Relaxed structures: Ir2PtNiSi4

Biaxial strain was applied to Ir2PtNiSi4 in the (100) plane. Positive strain is tensile. Indices refer to the conventional cell of the ordered crystal (Pm). The atoms and the rest of the lattice relaxed, so that the only stress is the imposed one.

Ir2PtNiSi4 (Pm), -0.8% biaxial strain in the (100) plane, relaxed in PBE (VASP):
{"group": "Pm", "cell": {"a": 5.402, "b": 3.491, "c": 6.001, "beta": 90.36}, "sites": [["Ir", "1a", 0.0007, 0, 0.8032], ["Ir", "1b", 0.9975, 0.5, 0.2016], ["Ni", "1b", 0.4977, 0.5, 0.2954], ["Pt", "1a", 0.5029, 0, 0.6911], ["Si", "1a", 0.1746, 0, 0.4197], ["Si", "1a", 0.6842, 0, 0.0899], ["Si", "1b", 0.3157, 0.5, 0.9271], ["Si", "1b", 0.8267, 0.5, 0.5721]]}

Ir2PtNiSi4 (Pm), -1.6% biaxial strain in the (100) plane, relaxed in PBE (VASP):
{"group": "Pm", "cell": {"a": 5.439, "b": 3.463, "c": 5.952, "beta": 90.34}, "sites": [["Ir", "1a", 0.0012, 0, 0.8037], ["Ir", "1b", 0.997, 0.5, 0.2004], ["Ni", "1b", 0.4974, 0.5, 0.2973], ["Pt", "1a", 0.5034, 0, 0.6893], ["Si", "1a", 0.1742, 0, 0.42], ["Si", "1a", 0.683, 0, 0.0896], ["Si", "1b", 0.317, 0.5, 0.9282], ["Si", "1b", 0.8269, 0.5, 0.5716]]}

Ir2PtNiSi4 (Pm), -2.4% biaxial strain in the (100) plane, relaxed in PBE (VASP):
{"group": "Pm", "cell": {"a": 5.48, "b": 3.435, "c": 5.904, "beta": 90.33}, "sites": [["Ir", "1a", 0.0017, 0, 0.8042], ["Ir", "1b", 0.9964, 0.5, 0.1993], ["Ni", "1b", 0.4971, 0.5, 0.299], ["Pt", "1a", 0.5038, 0, 0.6875], ["Si", "1a", 0.174, 0, 0.4203], ["Si", "1a", 0.6822, 0, 0.0893], ["Si", "1b", 0.3179, 0.5, 0.9292], ["Si", "1b", 0.8269, 0.5, 0.5712]]}

Ir2PtNiSi4 (Pm), -2.4% biaxial strain in the (100) plane, other dimensions held, relaxed in PBE (VASP):
{"group": "Pm", "cell": {"a": 5.37, "b": 3.435, "c": 5.904, "beta": 90.38}, "sites": [["Ir", "1a", 0.003, 0, 0.8043], ["Ir", "1b", 0.995, 0.5, 0.1992], ["Ni", "1b", 0.4952, 0.5, 0.2991], ["Pt", "1a", 0.5053, 0, 0.6882], ["Si", "1a", 0.1745, 0, 0.4191], ["Si", "1a", 0.6801, 0, 0.0902], ["Si", "1b", 0.3192, 0.5, 0.9287], ["Si", "1b", 0.8277, 0.5, 0.5713]]}
